Relaxed structures: TiSe2

In TiSe2, one Se atom in 18 was replaced by Si, Ge or Sn. All runs used one cell of 27 atoms, in which the atoms and the lattice relaxed.

Si substituting for Se in TiSe2 (P-3m1), 1 in 18, relaxed in r2SCAN+rVV10 (VASP):
{"group": "R3m", "cell": {"a": 10.63, "c": 17.893}, "sites": [["Se", "3a", 0, 0, 0.3591], ["Se", "3a", 0, 0, 0.6922], ["Se", "9b", 0.1085, 0.2169, 0.8638], ["Se", "9b", 0.1105, 0.5553, 0.1958], ["Se", "9b", 0.1109, 0.5554, 0.8623], ["Se", "18c", 0.001, 0.3315, 0.026], ["Si", "3a", 0, 0, 0.025], ["Ti", "9b", 0.2208, 0.4416, 0.78], ["Ti", "9b", 0.2212, 0.1106, 0.4444], ["Ti", "9b", 0.2217, 0.4434, 0.4429]]}

Si substituting for Se in TiSe2 (P-3m1), 1 in 18, relaxed in rev-vdW-DF2 (VASP):
{"group": "R3m", "cell": {"a": 10.521, "c": 17.754}, "sites": [["Se", "3a", 0, 0, 0.3569], ["Se", "3a", 0, 0, 0.6898], ["Se", "9b", 0.1082, 0.2165, 0.8664], ["Se", "9b", 0.1103, 0.5552, 0.1982], ["Se", "9b", 0.111, 0.5555, 0.8649], ["Se", "18c", 0.0006, 0.3306, 0.0236], ["Si", "3a", 0, 0, 0.0199], ["Ti", "9b", 0.2204, 0.4407, 0.7805], ["Ti", "9b", 0.2212, 0.1106, 0.4447], ["Ti", "9b", 0.2216, 0.4433, 0.4426]]}

Ge substituting for Se in TiSe2 (P-3m1), 1 in 18, relaxed in r2SCAN+rVV10 (VASP):
{"group": "R3m", "cell": {"a": 10.63, "c": 17.926}, "sites": [["Ge", "3a", 0, 0, 0.6872], ["Se", "3a", 0, 0, 0.026], ["Se", "3a", 0, 0, 0.3589], ["Se", "9b", 0.1082, 0.2163, 0.5306], ["Se", "9b", 0.1104, 0.5552, 0.8625], ["Se", "9b", 0.111, 0.2221, 0.8622], ["Se", "18c", 0.0009, 0.3312, 0.6928], ["Ti", "9b", 0.2194, 0.4388, 0.4476], ["Ti", "9b", 0.2208, 0.1104, 0.1114], ["Ti", "9b", 0.2216, 0.4432, 0.1093]]}

Ge substituting for Se in TiSe2 (P-3m1), 1 in 18, relaxed in rev-vdW-DF2 (VASP):
{"group": "R3m", "cell": {"a": 10.522, "c": 17.84}, "sites": [["Ge", "3a", 0, 0, 0.6811], ["Se", "3a", 0, 0, 0.0241], ["Se", "3a", 0, 0, 0.3567], ["Se", "9b", 0.108, 0.216, 0.5328], ["Se", "9b", 0.1102, 0.5551, 0.8646], ["Se", "9b", 0.111, 0.222, 0.8647], ["Se", "18c", 0.0006, 0.33, 0.6907], ["Ti", "9b", 0.2188, 0.4375, 0.4485], ["Ti", "9b", 0.2209, 0.1104, 0.1117], ["Ti", "9b", 0.2216, 0.4431, 0.1089]]}

Sn substituting for Se in TiSe2 (P-3m1), 1 in 18, relaxed in r2SCAN+rVV10 (VASP):
{"group": "R3m", "cell": {"a": 10.611, "c": 18.185}, "sites": [["Se", "3a", 0, 0, 0.3606], ["Se", "3a", 0, 0, 0.6929], ["Se", "9b", 0.1067, 0.2134, 0.8643], ["Se", "9b", 0.1101, 0.555, 0.1953], ["Se", "9b", 0.1107, 0.2214, 0.1955], ["Se", "18c", 0.0005, 0.3283, 0.0275], ["Sn", "3a", 0, 0, 0.9979], ["Ti", "9b", 0.2157, 0.4315, 0.7856], ["Ti", "9b", 0.2201, 0.1101, 0.4455], ["Ti", "9b", 0.2214, 0.4429, 0.4417]]}

Sn substituting for Se in TiSe2 (P-3m1), 1 in 18, relaxed in rev-vdW-DF2 (VASP):
{"group": "R3m", "cell": {"a": 10.53, "c": 18.116}, "sites": [["Se", "3a", 0, 0, 0.359], ["Se", "3a", 0, 0, 0.6909], ["Se", "9b", 0.1068, 0.2136, 0.8657], ["Se", "9b", 0.1101, 0.555, 0.1972], ["Se", "9b", 0.1106, 0.2212, 0.1973], ["Se", "18c", 0.0004, 0.3285, 0.0255], ["Sn", "3a", 0, 0, 0.999], ["Ti", "9b", 0.2156, 0.4312, 0.7853], ["Ti", "9b", 0.2203, 0.1101, 0.4456], ["Ti", "9b", 0.2214, 0.4428, 0.4415]]}
